Relaxed structures: SnGe5Si2

One point defect at a time was put into SnGe5Si2: Ge vacancy (next to 4 Si); Sn-on-Ge antisite (next to 4 Si); Ge vacancy (next to 3 Si and 1 Sn). The perfect cell has 32 atoms. Its lattice was held, and the atoms relaxed.

SnGe5Si2 (P3m1), relaxed in r2SCAN (VASP):
{"group": "P3m1", "cell": {"a": 4.036, "c": 13.29}, "sites": [["Ge", "1a", 0, 0, 0.1635], ["Ge", "1b", "1/3", "2/3", 0.102], ["Ge", "1b", "1/3", "2/3", 0.4035], ["Ge", "1b", "1/3", "2/3", 0.9188], ["Ge", "1c", "2/3", "1/3", 0.6411], ["Si", "1a", 0, 0, 0.3459], ["Si", "1b", "1/3", "2/3", 0.5843], ["Sn", "1c", "2/3", "1/3", 0.841]]}

SnGe5Si2 (P3m1), relaxed in PBEsol (GPAW):
{"group": "P3m1", "cell": {"a": 4.036, "c": 13.298}, "sites": [["Ge", "1a", 0, 0, 0.1023], ["Ge", "1a", 0, 0, 0.4035], ["Ge", "1a", 0, 0, 0.9187], ["Ge", "1b", "1/3", "2/3", 0.641], ["Ge", "1c", "2/3", "1/3", 0.1637], ["Si", "1a", 0, 0, 0.5845], ["Si", "1c", "2/3", "1/3", 0.3463], ["Sn", "1b", "1/3", "2/3", 0.8401]]}

SnGe5Si2 (P3m1), relaxed in BLYP (VASP):
{"group": "P3m1", "cell": {"a": 4.18, "c": 13.764}, "sites": [["Ge", "1a", 0, 0, 0.0818], ["Ge", "1a", 0, 0, 0.5962], ["Ge", "1a", 0, 0, 0.8979], ["Ge", "1b", "1/3", "2/3", 0.3595], ["Ge", "1c", "2/3", "1/3", 0.8358], ["Si", "1a", 0, 0, 0.4163], ["Si", "1c", "2/3", "1/3", 0.6538], ["Sn", "1b", "1/3", "2/3", 0.1588]]}

SnGe5Si2 (P3m1), relaxed in SCAN (VASP):
{"group": "P3m1", "cell": {"a": 4.037, "c": 13.299}, "sites": [["Ge", "1a", 0, 0, 0.8364], ["Ge", "1b", "1/3", "2/3", 0.0813], ["Ge", "1b", "1/3", "2/3", 0.5965], ["Ge", "1b", "1/3", "2/3", 0.898], ["Ge", "1c", "2/3", "1/3", 0.3591], ["Si", "1a", 0, 0, 0.654], ["Si", "1b", "1/3", "2/3", 0.4154], ["Sn", "1c", "2/3", "1/3", 0.1593]]}

A neutral Ge vacancy (next to 4 Si) in SnGe5Si2 (P3m1), 32-atom cell, relaxed in r2SCAN (VASP):
{"group": "P3m1", "cell": {"a": 8.072, "c": 13.29}, "sites": [["Ge", "1a", 0, 0, 0.3546], ["Ge", "1b", "1/3", "2/3", 0.0764], ["Ge", "1b", "1/3", "2/3", 0.8929], ["Ge", "1c", "2/3", "1/3", 0.8297], ["Ge", "3d", 0.0027, 0.5013, 0.3594], ["Ge", "3d", 0.1681, 0.3361, 0.8277], ["Ge", "3d", 0.3321, 0.166, 0.5911], ["Ge", "3d", 0.3327, 0.1664, 0.8908], ["Ge", "3d", 0.334, 0.167, 0.0752], ["Si", "1b", "1/3", "2/3", 0.576], ["Si", "1c", "2/3", "1/3", 0.647], ["Si", "3d", 0.1715, 0.343, 0.6433], ["Si", "3d", 0.3337, 0.1669, 0.4109], ["Sn", "1a", 0, 0, 0.1544], ["Sn", "3d", 0.5002, 0.0005, 0.1591]]}

A neutral Ge vacancy (next to 4 Si) in SnGe5Si2 (P3m1), 32-atom cell, relaxed in PBEsol (GPAW):
{"group": "P3m1", "cell": {"a": 8.071, "c": 13.298}, "sites": [["Ge", "1a", 0, 0, 0.3574], ["Ge", "1b", "1/3", "2/3", 0.0757], ["Ge", "1b", "1/3", "2/3", 0.8922], ["Ge", "1c", "2/3", "1/3", 0.8284], ["Ge", "3d", 0.0263, 0.5131, 0.3664], ["Ge", "3d", 0.1684, 0.3368, 0.8258], ["Ge", "3d", 0.3319, 0.166, 0.5886], ["Ge", "3d", 0.3328, 0.1664, 0.8905], ["Ge", "3d", 0.3355, 0.1678, 0.076], ["Si", "1b", "1/3", "2/3", 0.5686], ["Si", "1c", "2/3", "1/3", 0.6453], ["Si", "3d", 0.172, 0.344, 0.6403], ["Si", "3d", 0.3378, 0.1689, 0.4075], ["Sn", "1a", 0, 0, 0.1573], ["Sn", "3d", 0.002, 0.501, 0.1643]]}

A neutral Sn-on-Ge antisite (next to 4 Si) in SnGe5Si2 (P3m1), 32-atom cell, relaxed in r2SCAN (VASP):
{"group": "P3m1", "cell": {"a": 8.072, "c": 13.29}, "sites": [["Ge", "1a", 0, 0, 0.3591], ["Ge", "1b", "1/3", "2/3", 0.0811], ["Ge", "1b", "1/3", "2/3", 0.8975], ["Ge", "1c", "2/3", "1/3", 0.8375], ["Ge", "3d", 0.1654, 0.3308, 0.8384], ["Ge", "3d", 0.3328, 0.1664, 0.0814], ["Ge", "3d", 0.333, 0.1665, 0.5968], ["Ge", "3d", 0.3335, 0.1668, 0.8994], ["Ge", "3d", 0.5012, 0.0024, 0.3565], ["Si", "1b", "1/3", "2/3", 0.4054], ["Si", "1c", "2/3", "1/3", 0.655], ["Si", "3d", 0.1598, 0.3195, 0.6572], ["Si", "3d", 0.3331, 0.1666, 0.4156], ["Sn", "1a", 0, 0, 0.1594], ["Sn", "1b", "1/3", "2/3", 0.5965], ["Sn", "3d", 0.5006, 0.0012, 0.1577]]}

A neutral Sn-on-Ge antisite (next to 4 Si) in SnGe5Si2 (P3m1), 32-atom cell, relaxed in PBEsol (GPAW):
{"group": "P3m1", "cell": {"a": 8.071, "c": 13.298}, "sites": [["Ge", "1a", 0, 0, 0.0812], ["Ge", "1a", 0, 0, 0.8973], ["Ge", "1b", "1/3", "2/3", 0.8372], ["Ge", "1c", "2/3", "1/3", 0.3591], ["Ge", "3d", 0.0003, 0.5001, 0.899], ["Ge", "3d", 0.1679, 0.3358, 0.3566], ["Ge", "3d", 0.3357, 0.1678, 0.8382], ["Ge", "3d", 0.5, 0, 0.5966], ["Ge", "3d", 0.5003, 0.0006, 0.0815], ["Si", "1a", 0, 0, 0.4056], ["Si", "1b", "1/3", "2/3", 0.6545], ["Si", "3d", 0.3468, 0.1734, 0.6568], ["Si", "3d", 0.5001, 0.0002, 0.4154], ["Sn", "1a", 0, 0, 0.5965], ["Sn", "1c", "2/3", "1/3", 0.1601], ["Sn", "3d", 0.1673, 0.3345, 0.1586]]}

A neutral Ge vacancy (next to 3 Si and 1 Sn) in SnGe5Si2 (P3m1), 32-atom cell, relaxed in r2SCAN (VASP):
{"group": "P3m1", "cell": {"a": 8.072, "c": 13.29}, "sites": [["Ge", "1b", "1/3", "2/3", 0.0751], ["Ge", "1b", "1/3", "2/3", 0.5883], ["Ge", "1b", "1/3", "2/3", 0.8912], ["Ge", "1c", "2/3", "1/3", 0.8412], ["Ge", "3d", 0.0001, 0.5001, 0.3469], ["Ge", "3d", 0.1655, 0.3311, 0.8297], ["Ge", "3d", 0.253, 0.1265, 0.0854], ["Ge", "3d", 0.3269, 0.1635, 0.8999], ["Ge", "3d", 0.3337, 0.1669, 0.5893], ["Si", "1b", "1/3", "2/3", 0.4063], ["Si", "1c", "2/3", "1/3", 0.6533], ["Si", "3d", 0.1664, 0.3328, 0.6465], ["Si", "3d", 0.3473, 0.1737, 0.4061], ["Sn", "1a", 0, 0, 0.3388], ["Sn", "3d", 0.5084, 0.0168, 0.1452]]}

A neutral Ge vacancy (next to 3 Si and 1 Sn) in SnGe5Si2 (P3m1), 32-atom cell, relaxed in PBEsol (GPAW):
{"group": "P3m1", "cell": {"a": 8.071, "c": 13.298}, "sites": [["Ge", "1b", "1/3", "2/3", 0.0761], ["Ge", "1b", "1/3", "2/3", 0.588], ["Ge", "1b", "1/3", "2/3", 0.8918], ["Ge", "1c", "2/3", "1/3", 0.8416], ["Ge", "3d", 0.1649, 0.3298, 0.8306], ["Ge", "3d", 0.2411, 0.1205, 0.0886], ["Ge", "3d", 0.3276, 0.1638, 0.9025], ["Ge", "3d", 0.3335, 0.1668, 0.5885], ["Ge", "3d", 0.5007, 0.0013, 0.3469], ["Si", "1b", "1/3", "2/3", 0.4049], ["Si", "1c", "2/3", "1/3", 0.6527], ["Si", "3d", 0.1662, 0.3324, 0.6466], ["Si", "3d", 0.3413, 0.1707, 0.4047], ["Sn", "1a", 0, 0, 0.3244], ["Sn", "3d", 0.5114, 0.0227, 0.1454]]}

A neutral Ge vacancy (next to 3 Si and 1 Sn) in SnGe5Si2 (P3m1), 32-atom cell, relaxed in BLYP (VASP):
{"group": "P3m1", "cell": {"a": 8.36, "c": 13.764}, "sites": [["Ge", "1b", "1/3", "2/3", 0.0756], ["Ge", "1b", "1/3", "2/3", 0.588], ["Ge", "1b", "1/3", "2/3", 0.8913], ["Ge", "1c", "2/3", "1/3", 0.8379], ["Ge", "3d", 0.0006, 0.5003, 0.3465], ["Ge", "3d", 0.1655, 0.331, 0.8287], ["Ge", "3d", 0.2583, 0.1292, 0.0835], ["Ge", "3d", 0.3282, 0.1641, 0.8984], ["Ge", "3d", 0.3332, 0.1666, 0.5897], ["Si", "1b", "1/3", "2/3", 0.4075], ["Si", "1c", "2/3", "1/3", 0.6523], ["Si", "3d", 0.1665, 0.3331, 0.6465], ["Si", "3d", 0.3509, 0.1754, 0.4076], ["Sn", "1a", 0, 0, 0.3526], ["Sn", "3d", 0.5088, 0.0176, 0.1444]]}

A neutral Ge vacancy (next to 3 Si and 1 Sn) in SnGe5Si2 (P3m1), 32-atom cell, relaxed in SCAN (VASP):
{"group": "P3m1", "cell": {"a": 8.074, "c": 13.299}, "sites": [["Ge", "1b", "1/3", "2/3", 0.0754], ["Ge", "1b", "1/3", "2/3", 0.5882], ["Ge", "1b", "1/3", "2/3", 0.8914], ["Ge", "1c", "2/3", "1/3", 0.8417], ["Ge", "3d", 0.1653, 0.3305, 0.8298], ["Ge", "3d", 0.2427, 0.1214, 0.0867], ["Ge", "3d", 0.3271, 0.1636, 0.9008], ["Ge", "3d", 0.3338, 0.1669, 0.589], ["Ge", "3d", 0.5005, 0.001, 0.348], ["Si", "1b", "1/3", "2/3", 0.4055], ["Si", "1c", "2/3", "1/3", 0.6533], ["Si", "3d", 0.1662, 0.3325, 0.6463], ["Si", "3d", 0.3437, 0.1718, 0.4055], ["Sn", "1a", 0, 0, 0.3293], ["Sn", "3d", 0.5106, 0.0213, 0.1461]]}
